Relaxed structures: MgSeO4

In MgSeO4, one Se atom in 6 was replaced by S, V or Nb. All runs used one cell of 36 atoms, in which the atoms and the lattice relaxed.

MgSeO4 (Cmcm), relaxed in PBE:
{"group": "Cmcm", "cell": {"a": 5.497, "b": 8.342, "c": 6.681}, "sites": [["Mg", "4a", 0, 0, 0], ["O", "8f", 0, 0.2422, 0.0435], ["O", "8g", 0.2481, 0.4687, 0.25], ["Se", "4c", 0, 0.3489, 0.25]]}

S substituting for Se in MgSeO4 (Cmcm), 1 in 6, relaxed in PBE:
{"group": "C2", "cell": {"a": 14.425, "b": 8.285, "c": 8.624, "beta": 118.53}, "sites": [["Mg", "4c", 0.0811, 0.4145, 0.4107], ["Mg", "4c", 0.083, 0.9246, 0.9174], ["Mg", "4c", 0.2466, 0.4143, 0.2449], ["O", "4c", 0.0613, 0.1675, 0.9389], ["O", "4c", 0.0684, 0.1727, 0.4295], ["O", "4c", 0.0752, 0.3743, 0.1504], ["O", "4c", 0.0834, 0.9474, 0.6674], ["O", "4c", 0.0834, 0.447, 0.668], ["O", "4c", 0.085, 0.8886, 0.1699], ["O", "4c", 0.0976, 0.6575, 0.401], ["O", "4c", 0.0977, 0.6781, 0.9017], ["O", "4c", 0.2348, 0.6575, 0.2635], ["O", "4c", 0.2365, 0.6727, 0.7651], ["O", "4c", 0.2483, 0.3833, 0.4968], ["O", "4c", 0.2499, 0.4493, 0.0002], ["S", "2a", 0, 0.2664, 0], ["Se", "2b", 0, 0.0664, 0.5], ["Se", "4c", 0.1659, 0.5689, 0.8332], ["Se", "4c", 0.1672, 0.7656, 0.3344]]}

V substituting for Se in MgSeO4 (Cmcm), 1 in 6, spin-polarized, relaxed in PBE:
{"group": "C2", "cell": {"a": 14.44, "b": 8.374, "c": 8.654, "beta": 118.05}, "sites": [["Mg", "4c", 0.0838, 0.5848, 0.9154], ["Mg", "4c", 0.0846, 0.0829, 0.4156], ["Mg", "4c", 0.2482, 0.5841, 0.7511], ["O", "4c", 0.066, 0.3404, 0.9256], ["O", "4c", 0.0688, 0.3207, 0.4319], ["O", "4c", 0.0829, 0.0498, 0.6658], ["O", "4c", 0.0839, 0.1134, 0.1632], ["O", "4c", 0.0841, 0.6162, 0.1668], ["O", "4c", 0.0886, 0.5524, 0.6782], ["O", "4c", 0.0975, 0.8404, 0.4017], ["O", "4c", 0.0989, 0.8283, 0.9054], ["O", "4c", 0.2372, 0.8278, 0.7664], ["O", "4c", 0.2381, 0.84, 0.2696], ["O", "4c", 0.2476, 0.6124, 0.4985], ["O", "4c", 0.2479, 0.0552, 0.9949], ["Se", "2a", 0, 0.2329, 0], ["Se", "4c", 0.1664, 0.9334, 0.8325], ["Se", "4c", 0.1668, 0.7332, 0.334], ["V", "2b", 0, 0.4368, 0.5]]}

Nb substituting for Se in MgSeO4 (Cmcm), 1 in 6, spin-polarized, relaxed in PBE:
{"group": "C2", "cell": {"a": 14.389, "b": 8.45, "c": 8.655, "beta": 117.53}, "sites": [["Mg", "4c", 0.0858, 0.0758, 0.4149], ["Mg", "4c", 0.0867, 0.5885, 0.9191], ["Mg", "4c", 0.249, 0.587, 0.7572], ["Nb", "2b", 0, 0.4367, 0.5], ["O", "4c", 0.0638, 0.3421, 0.9211], ["O", "4c", 0.0753, 0.3102, 0.4259], ["O", "4c", 0.0816, 0.0463, 0.6635], ["O", "4c", 0.0847, 0.1136, 0.1592], ["O", "4c", 0.0856, 0.6186, 0.1661], ["O", "4c", 0.0922, 0.56, 0.6868], ["O", "4c", 0.0982, 0.8381, 0.4009], ["O", "4c", 0.0996, 0.8311, 0.9089], ["O", "4c", 0.2389, 0.83, 0.7685], ["O", "4c", 0.2415, 0.8401, 0.2732], ["O", "4c", 0.2456, 0.0589, 0.9895], ["O", "4c", 0.2457, 0.609, 0.4971], ["Se", "2a", 0, 0.2332, 0], ["Se", "4c", 0.1661, 0.9342, 0.8319], ["Se", "4c", 0.1686, 0.7317, 0.3347]]}
